Relaxed structures: HgTe

One point defect at a time was put into HgTe: Te vacancy; H interstitial. The perfect cell has 32 atoms. Its lattice was held, and the atoms relaxed.

A neutral Te vacancy in HgTe (F-43m), 32-atom cell, relaxed in PBEsol (VASP):
{"group": "I-43m", "cell": {"a": 13.033}, "sites": [["Hg", "8c", 0.1517, 0.1517, 0.8483], ["Hg", "24g", 0.1209, 0.3757, 0.6243], ["Te", "6b", 0, 0, 0.5], ["Te", "24g", 0.0052, 0.2517, 0.2517]]}

A neutral H interstitial in HgTe (F-43m), 32-atom cell, relaxed in PBEsol (VASP):
33
Lattice="6.5166 6.5166 6.5166 6.5166 -6.5166 -6.5166 -6.5166 6.5166 -6.5166" pbc="T T T"
Hg -0.033 3.222 -9.759
Hg 3.226 -0.026 -9.74
Te 4.855 -1.64 -8.113
Te 1.618 1.623 -8.136
Te 4.928 4.821 -8.086
Te -1.634 4.879 -8.142
Hg 6.457 0.014 -6.491
Hg 3.24 3.22 -6.482
Hg -0.041 6.494 -6.479
Hg 6.487 6.531 -6.463
Te -1.42 1.839 -5.095
Te 8.085 -1.692 -4.929
Te 4.842 1.598 -4.855
Te 1.628 4.885 -4.884
Te 8.112 4.881 -4.856
Te -1.661 8.1 -4.855
Te 4.856 8.115 -4.842
Hg 6.465 3.236 -3.28
Hg -0.019 9.72 -3.28
Hg 3.228 -0.028 -3.225
Hg 3.228 6.49 -3.225
Hg 0.074 3.331 -3.135
Hg 9.388 -0.385 -2.871
Te 1.616 1.596 -1.592
Te 8.079 1.669 -1.565
Te 4.854 4.849 -1.622
Te 1.59 8.112 -1.617
Hg 6.58 6.385 -0.065
Hg 3.132 9.842 -0.068
Hg 3.276 3.2 0.022
Hg 9.793 3.232 0.051
Te 8.141 4.852 1.661
H 4.103 7.37 2.425
